Relaxed structures: In2Al2P3As

In In2Al2P3As, one As atom in 4 was replaced by Si, Se or Te. All runs used one cell of 32 atoms, in which the atoms and the lattice relaxed.

In2Al2P3As (Pm), relaxed in r2SCAN (VASP):
{"group": "Pm", "cell": {"a": 7.013, "b": 4.049, "c": 7.042, "beta": 109.32}, "sites": [["Al", "1a", 0.5006, 0, 0.4999], ["Al", "1b", 0.9969, 0.5, 0.4926], ["As", "1b", 0.1195, 0.5, 0.8571], ["In", "1a", 0.9968, 0, 0.0074], ["In", "1b", 0.5069, 0.5, 0.0043], ["P", "1a", 0.1306, 0, 0.3915], ["P", "1a", 0.6187, 0, 0.8568], ["P", "1b", 0.6301, 0.5, 0.3905]]}

Si substituting for As in In2Al2P3As (Pm), 1 in 4, relaxed in r2SCAN (VASP):
32
Lattice="4.659 0 6.6908 -6.9881 8.0534 -0.0002 -6.9881 -8.0534 -0.0002" pbc="T T T"
In -10.444 -2.023 0.035
In -3.456 -2.004 0.035
In -10.435 2.013 0.034
In -3.532 2.013 0.032
In -7.031 -4.011 0.055
In -0.043 -0.016 0.056
In -6.999 0.083 0.086
In -6.999 3.944 0.086
P -3.493 -6.04 2.605
P -6.981 -4.022 2.595
P -3.495 -2.007 2.606
P -6.99 -0.007 2.641
P 0.007 -0.005 2.595
P -3.497 2.013 2.598
P -6.99 4.034 2.641
P -3.495 6.034 2.606
Al -4.655 -4.023 3.34
Al -8.157 -2.023 3.294
Al -1.169 -2.003 3.294
Al -11.643 -0.004 3.34
Al -8.155 2.013 3.301
Al -1.174 2.013 3.289
Al -4.65 0.01 3.354
Al -4.65 4.017 3.354
P -4.662 -4.039 5.722
As -8.161 -2.048 5.728
As -1.173 -1.979 5.728
P -4.645 -0.008 5.74
P 2.326 0.012 5.722
As -8.152 2.013 5.731
Si -1.157 2.013 5.681
P -4.645 4.035 5.74

Si substituting for As in In2Al2P3As (Pm), 1 in 4, relaxed in PBEsol (GPAW):
32
Lattice="4.649 0 6.6711 -6.9683 8.0381 -0.0035 -6.9683 -8.0381 -0.0035" pbc="T T T"
In -10.415 -2.018 0.03
In -3.447 -2.001 0.033
In -10.404 2.01 0.029
In -3.523 2.01 0.032
In -7.01 -4.002 0.052
In -0.042 -0.018 0.055
In -6.977 0.085 0.089
In -6.977 3.934 0.089
P -3.483 -6.029 2.589
P -6.96 -4.016 2.579
P -3.486 -2.004 2.59
P -6.966 -0.008 2.629
P 0.009 -0.003 2.582
P -3.487 2.01 2.581
P -6.966 4.027 2.629
P -3.486 6.023 2.59
Al -4.641 -4.016 3.325
Al -8.134 -2.021 3.273
Al -1.166 -1.998 3.276
Al -11.609 -0.003 3.321
Al -4.634 0.011 3.341
Al -8.131 2.01 3.279
Al -1.17 2.01 3.271
Al -4.634 4.009 3.341
P -4.648 -4.033 5.71
As -8.137 -2.048 5.711
As -1.169 -1.971 5.715
P -4.625 -0.008 5.728
P 2.321 0.014 5.713
As -8.127 2.01 5.713
Si -1.152 2.01 5.663
P -4.625 4.027 5.728

Se substituting for As in In2Al2P3As (Pm), 1 in 4, relaxed in r2SCAN (VASP):
32
Lattice="4.6694 0 6.6918 -7.0023 8.0901 -0.0012 -7.0023 -8.0901 -0.0012" pbc="T T T"
In -7.052 -4.049 0.048
In -10.449 -2.005 0.043
In -3.446 -2.04 0.044
In -0.05 0.004 0.049
In -10.47 2.023 0.045
In -7.073 -0.085 0.086
In -3.365 2.023 0.069
In -7.073 4.13 0.086
P -3.507 -6.068 2.616
P -7.009 -4.044 2.616
P -3.507 -2.031 2.615
P -6.996 0.009 2.629
P -0.007 -0.001 2.617
P -3.512 2.023 2.63
P -6.996 4.036 2.629
P -3.507 6.076 2.615
Al -1.174 2.023 3.232
Al -4.668 -8.084 3.342
Al -4.668 -4.051 3.342
Al -8.183 -2.021 3.286
Al -1.181 -2.024 3.288
Al -4.657 -0.014 3.35
Al -8.185 2.023 3.303
Al -4.657 4.059 3.35
P -4.684 -4.032 5.714
As -8.145 -2.011 5.713
As -1.143 -2.034 5.714
P -4.662 0.019 5.718
P 2.318 -0.013 5.716
As -8.166 2.023 5.726
Se -1.164 2.023 5.7
P -4.662 4.026 5.718

Se substituting for As in In2Al2P3As (Pm), 1 in 4, relaxed in PBEsol (GPAW):
32
Lattice="4.6631 0 6.6651 -6.9895 8.0742 -0.0035 -6.9895 -8.0742 -0.0035" pbc="T T T"
In -7.042 -4.043 0.05
In -10.427 -1.998 0.042
In -3.438 -2.039 0.046
In -10.451 2.019 0.044
In -7.056 -0.084 0.079
In -0.053 0.006 0.053
In -3.359 2.019 0.07
In -7.056 4.121 0.079
P -3.502 -6.056 2.601
P -6.995 -4.035 2.602
P -3.502 -2.029 2.6
P -6.982 0.01 2.61
P -0.006 -0.003 2.605
P -3.509 2.019 2.615
P -6.982 4.027 2.61
P -3.502 6.066 2.6
Al -1.173 2.019 3.212
Al -4.66 -8.067 3.324
Al -4.66 -4.044 3.324
Al -8.168 -2.015 3.259
Al -1.178 -2.023 3.263
Al -4.649 -0.015 3.329
Al -8.17 2.019 3.276
Al -4.649 4.052 3.329
P -4.675 -4.021 5.699
As -8.125 -2.001 5.691
As -1.135 -2.036 5.695
P -4.651 0.021 5.701
P 2.315 -0.016 5.702
As -8.149 2.019 5.704
Se -1.156 2.019 5.689
P -4.651 4.016 5.701

Te substituting for As in In2Al2P3As (Pm), 1 in 4, relaxed in r2SCAN (VASP):
32
Lattice="4.6982 0 6.7242 -7.0439 8.1043 -0.0023 -7.0439 -8.1043 -0.0023" pbc="T T T"
In -7.068 -4.05 0.021
In -10.531 -2.035 0.039
In -3.487 -2.017 0.042
In -0.024 -0.002 0.024
In -10.53 2.026 0.042
In -3.269 2.026 0.089
In -7.207 -0.18 0.153
In -7.207 4.232 0.153
P -3.521 -6.078 2.624
P -7.034 -4.04 2.595
P -3.523 -2.03 2.623
P 0.01 -0.012 2.597
P -3.529 2.026 2.64
P -3.523 6.082 2.623
P -7.046 -0.007 2.678
P -7.046 4.059 2.678
Al -1.167 2.026 3.13
Al -4.687 -4.058 3.35
Al -8.238 -2.042 3.31
Al -1.194 -2.01 3.312
Al -11.731 0.006 3.347
Al -8.235 2.026 3.321
Al -4.681 -0.019 3.37
Al -4.681 4.072 3.37
P -4.675 -4.024 5.726
As -8.196 -2.032 5.737
As -1.152 -2.02 5.739
P -4.724 0.001 5.744
P 2.369 -0.028 5.728
As -8.201 2.026 5.745
P -4.724 4.051 5.744
Te -1.177 2.026 5.771

Te substituting for As in In2Al2P3As (Pm), 1 in 4, relaxed in PBEsol (GPAW):
32
Lattice="4.6939 0 6.6965 -7.0312 8.0855 -0.0067 -7.0312 -8.0855 -0.0067" pbc="T T T"
In -7.057 -4.04 0.02
In -10.512 -2.027 0.035
In -3.48 -2.015 0.042
In -0.026 -0.003 0.027
In -10.513 2.021 0.038
In -7.191 -0.175 0.147
In -3.273 2.021 0.085
In -7.191 4.217 0.147
P -3.514 -6.064 2.606
P -7.017 -4.028 2.577
P -3.516 -2.029 2.605
P 0.015 -0.014 2.584
P -3.523 2.021 2.623
P -3.516 6.071 2.605
P -7.028 -0.005 2.662
P -7.028 4.048 2.662
Al -1.163 2.021 3.104
Al -4.678 -4.05 3.329
Al -8.221 -2.036 3.279
Al -1.19 -2.007 3.286
Al -11.709 0.007 3.322
Al -4.669 -0.021 3.346
Al -8.219 2.021 3.292
Al -4.669 4.064 3.346
P -4.664 -4.014 5.708
As -8.175 -2.027 5.711
As -1.144 -2.016 5.717
P -4.711 0.003 5.724
P 2.368 -0.029 5.715
As -8.183 2.021 5.721
Te -1.171 2.021 5.747
P -4.711 4.04 5.724
